Crystal record: SnSb2Se2Te2 (Imm2)

The starting structure is that of GeSb2Te4 (I-4m2), with Ge replaced by Sn and half of the Te replaced by Se in one ordered arrangement.

How was it computed?
The geometry is from r2SCAN (VASP, 450 eV cutoff) under symmetry constraints. Values from PBEsol (GPAW) and the machine-learned potential PET-MAD-S 1.6 follow a separate relaxation.

Computing times, on virtual CPUs of a shared Intel Xeon server
Method | k-points | One run
r2SCAN (VASP) | 9×9×9 | not given
r2SCAN (GPAW) | 9×9×9 | 11 min on 8 CPUs
PBEsol (GPAW) | 9×9×9 | 2.7 min on 8 CPUs
HSE06 (VASP) | 5×5×5 | not given
PET-MAD-S 1.6 | n/a | under 1 s on 1 CPU
One run is the wall time to compute the 7-atom cell from scratch, at fixed geometry with those k-points, plus any analysis of its bands, orbitals and charges, which differs between methods.

A machine-learned potential finds that this structure, once disturbed, distorts and gains at least 22 meV per atom.

Where are the atoms?
The crystal is orthorhombic, Imm2 (No. 44), with a = 5.965 Å, b = 6.056 Å, c = 12.192 Å. Its sites are Se 2b (1/2, 0, 0.0178), 2a (0, 0, 0.2623); Sn 2a (0, 0, 0.9872); Sb 2a (0, 0, 0.4736), 2b (1/2, 0, 0.2427); Te 2a (0, 0, 0.7526), 2b (0, 1/2, 0.0138). Sn has 2 Se at 3.01 and 3 Te at 2.86 to 3.05 Å; Sb has 3 Se at 2.58 to 3.08 and 3 Te at 3.02 to 3.40 Å.

What does the calculation predict?
Formation energy (eV/atom): r2SCAN gives −0.143, PBEsol gives −0.137, PET-MAD-S 1.6 gives −0.143
Volume per atom (Å³): r2SCAN gives 31.46, PBEsol gives 29.78, PET-MAD-S 1.6 gives 31.58

It has no band gap in r2SCAN.

What is known of its stability?
At 0 K, PET-MAD-S 1.6 finds it unstable, with imaginary vibration at the zone centre (down to 108i cm⁻¹).